Relaxed structures: ZrTiZn4

In ZrTiZn4, every Zr atom was replaced by Hf or Ta. Each began in the structure of ZrTiZn4, and the atoms and the lattice relaxed within its symmetry.

ZrTiZn4 (Pmmm), relaxed in PBEsol:
{"group": "Pmmm", "cell": {"a": 2.973, "b": 4.254, "c": 7.396}, "sites": [["Ti", "1g", 0, 0.5, 0.5], ["Zn", "2s", 0.5, 0, 0.3394], ["Zn", "2t", 0.5, 0.5, 0.1743], ["Zr", "1a", 0, 0, 0]]}

ZrTiZn4 (Pmmm), relaxed in r2SCAN+D3(BJ):
{"group": "Pmmm", "cell": {"a": 3.002, "b": 4.243, "c": 7.373}, "sites": [["Ti", "1g", 0, 0.5, 0.5], ["Zn", "2s", 0.5, 0, 0.3393], ["Zn", "2t", 0.5, 0.5, 0.1743], ["Zr", "1a", 0, 0, 0]]}

ZrTiZn4 (Pmmm), relaxed in HSE06:
{"group": "Pmmm", "cell": {"a": 3.005, "b": 4.324, "c": 7.511}, "sites": [["Ti", "1g", 0, 0.5, 0.5], ["Zn", "2s", 0.5, 0, 0.3393], ["Zn", "2t", 0.5, 0.5, 0.1742], ["Zr", "1a", 0, 0, 0]]}

ZrTiZn4 (Pmmm), relaxed in HSE03:
{"group": "Pmmm", "cell": {"a": 3.008, "b": 4.328, "c": 7.519}, "sites": [["Ti", "1g", 0, 0.5, 0.5], ["Zn", "2s", 0.5, 0, 0.3393], ["Zn", "2t", 0.5, 0.5, 0.1743], ["Zr", "1a", 0, 0, 0]]}

HfTiZn4 (Pmmm), relaxed in PBEsol:
{"group": "Pmmm", "cell": {"a": 2.975, "b": 4.238, "c": 7.349}, "sites": [["Hf", "1a", 0, 0, 0], ["Ti", "1g", 0, 0.5, 0.5], ["Zn", "2s", 0.5, 0, 0.3379], ["Zn", "2t", 0.5, 0.5, 0.1722]]}

HfTiZn4 (Pmmm), relaxed in HSE06:
{"group": "Pmmm", "cell": {"a": 3.011, "b": 4.311, "c": 7.459}, "sites": [["Hf", "1a", 0, 0, 0], ["Ti", "1g", 0, 0.5, 0.5], ["Zn", "2s", 0.5, 0, 0.3382], ["Zn", "2t", 0.5, 0.5, 0.1726]]}

HfTiZn4 (Pmmm), relaxed in HSE03:
{"group": "Pmmm", "cell": {"a": 3.012, "b": 4.314, "c": 7.47}, "sites": [["Hf", "1a", 0, 0, 0], ["Ti", "1g", 0, 0.5, 0.5], ["Zn", "2s", 0.5, 0, 0.3382], ["Zn", "2t", 0.5, 0.5, 0.1726]]}

TaTiZn4 (Pmmm), relaxed in PBEsol:
{"group": "Pmmm", "cell": {"a": 2.9, "b": 4.192, "c": 7.262}, "sites": [["Ta", "1a", 0, 0, 0], ["Ti", "1g", 0, 0.5, 0.5], ["Zn", "2s", 0.5, 0, 0.3344], ["Zn", "2t", 0.5, 0.5, 0.1678]]}

TaTiZn4 (Pmmm), relaxed in r2SCAN+D3(BJ):
{"group": "Pmmm", "cell": {"a": 2.901, "b": 4.185, "c": 7.25}, "sites": [["Ta", "1a", 0, 0, 0], ["Ti", "1g", 0, 0.5, 0.5], ["Zn", "2s", 0.5, 0, 0.3345], ["Zn", "2t", 0.5, 0.5, 0.1679]]}

TaTiZn4 (Pmmm), relaxed in HSE06:
{"group": "Pmmm", "cell": {"a": 2.912, "b": 4.261, "c": 7.377}, "sites": [["Ta", "1a", 0, 0, 0], ["Ti", "1g", 0, 0.5, 0.5], ["Zn", "2s", 0.5, 0, 0.334], ["Zn", "2t", 0.5, 0.5, 0.167]]}

TaTiZn4 (Pmmm), relaxed in HSE03:
{"group": "Pmmm", "cell": {"a": 2.915, "b": 4.265, "c": 7.384}, "sites": [["Ta", "1a", 0, 0, 0], ["Ti", "1g", 0, 0.5, 0.5], ["Zn", "2s", 0.5, 0, 0.3341], ["Zn", "2t", 0.5, 0.5, 0.167]]}

TaTiZn4 (Pmmm), held on the lattice of ZrTiZn4, relaxed in r2SCAN:
{"group": "Pmmm", "cell": {"a": 3.035, "b": 4.264, "c": 7.409}, "sites": [["Ta", "1a", 0, 0, 0], ["Ti", "1g", 0, 0.5, 0.5], ["Zn", "2s", 0.5, 0, 0.3337], ["Zn", "2t", 0.5, 0.5, 0.1669]]}

TaTiZn4 (Pmmm), held on the lattice of ZrTiZn4, relaxed in PBEsol:
{"group": "Pmmm", "cell": {"a": 2.973, "b": 4.254, "c": 7.396}, "sites": [["Ta", "1a", 0, 0, 0], ["Ti", "1g", 0, 0.5, 0.5], ["Zn", "2s", 0.5, 0, 0.3338], ["Zn", "2t", 0.5, 0.5, 0.167]]}

TaTiZn4 (Pmmm), held on the lattice of ZrTiZn4, relaxed in HSE06:
{"group": "Pmmm", "cell": {"a": 3.006, "b": 4.324, "c": 7.512}, "sites": [["Ta", "1a", 0, 0, 0], ["Ti", "1g", 0, 0.5, 0.5], ["Zn", "2s", 0.5, 0, 0.3334], ["Zn", "2t", 0.5, 0.5, 0.166]]}

TaTiZn4 (Pmmm), held on the lattice of ZrTiZn4, relaxed in HSE03:
{"group": "Pmmm", "cell": {"a": 3.008, "b": 4.328, "c": 7.519}, "sites": [["Ta", "1a", 0, 0, 0], ["Ti", "1g", 0, 0.5, 0.5], ["Zn", "2s", 0.5, 0, 0.3334], ["Zn", "2t", 0.5, 0.5, 0.1661]]}
